Relaxed structures: BP

Hydrostatic pressure was applied to BP. The atoms and the lattice relaxed at each pressure.

BP (F-43m), relaxed in PBE+rVV10L (VASP):
{"group": "F-43m", "cell": {"a": 4.539}, "sites": [["B", "4a", 0, 0, 0], ["P", "4c", 0.25, 0.25, 0.25]]}

BP (F-43m), relaxed in PBE (SIESTA):
{"group": "F-43m", "cell": {"a": 4.578}, "sites": [["B", "4a", 0, 0, 0], ["P", "4c", 0.25, 0.25, 0.25]]}

BP (F-43m), at 5 GPa, relaxed in PBE+rVV10L (VASP):
{"group": "F-43m", "cell": {"a": 4.496}, "sites": [["B", "4a", 0, 0, 0], ["P", "4c", 0.25, 0.25, 0.25]]}

BP (F-43m), at 5 GPa, relaxed in r2SCAN (VASP):
{"group": "F-43m", "cell": {"a": 4.49}, "sites": [["B", "4a", 0, 0, 0], ["P", "4c", 0.25, 0.25, 0.25]]}

BP (F-43m), at 5 GPa, relaxed in PBE (SIESTA):
{"group": "F-43m", "cell": {"a": 4.533}, "sites": [["B", "4a", 0, 0, 0], ["P", "4c", 0.25, 0.25, 0.25]]}

BP (F-43m), at 10 GPa, relaxed in PBE+rVV10L (VASP):
{"group": "F-43m", "cell": {"a": 4.457}, "sites": [["B", "4a", 0, 0, 0], ["P", "4c", 0.25, 0.25, 0.25]]}

BP (F-43m), at 10 GPa, relaxed in r2SCAN (VASP):
{"group": "F-43m", "cell": {"a": 4.452}, "sites": [["B", "4a", 0, 0, 0], ["P", "4c", 0.25, 0.25, 0.25]]}

BP (F-43m), at 10 GPa, relaxed in PBE (SIESTA):
{"group": "F-43m", "cell": {"a": 4.492}, "sites": [["B", "4a", 0, 0, 0], ["P", "4c", 0.25, 0.25, 0.25]]}

BP (F-43m), at 20 GPa, relaxed in PBE+rVV10L (VASP):
{"group": "F-43m", "cell": {"a": 4.389}, "sites": [["B", "4a", 0, 0, 0], ["P", "4c", 0.25, 0.25, 0.25]]}

BP (F-43m), at 20 GPa, relaxed in r2SCAN (VASP):
{"group": "F-43m", "cell": {"a": 4.386}, "sites": [["B", "4a", 0, 0, 0], ["P", "4c", 0.25, 0.25, 0.25]]}

BP (F-43m), at 20 GPa, relaxed in PBE (SIESTA):
{"group": "F-43m", "cell": {"a": 4.422}, "sites": [["B", "4a", 0, 0, 0], ["P", "4c", 0.25, 0.25, 0.25]]}
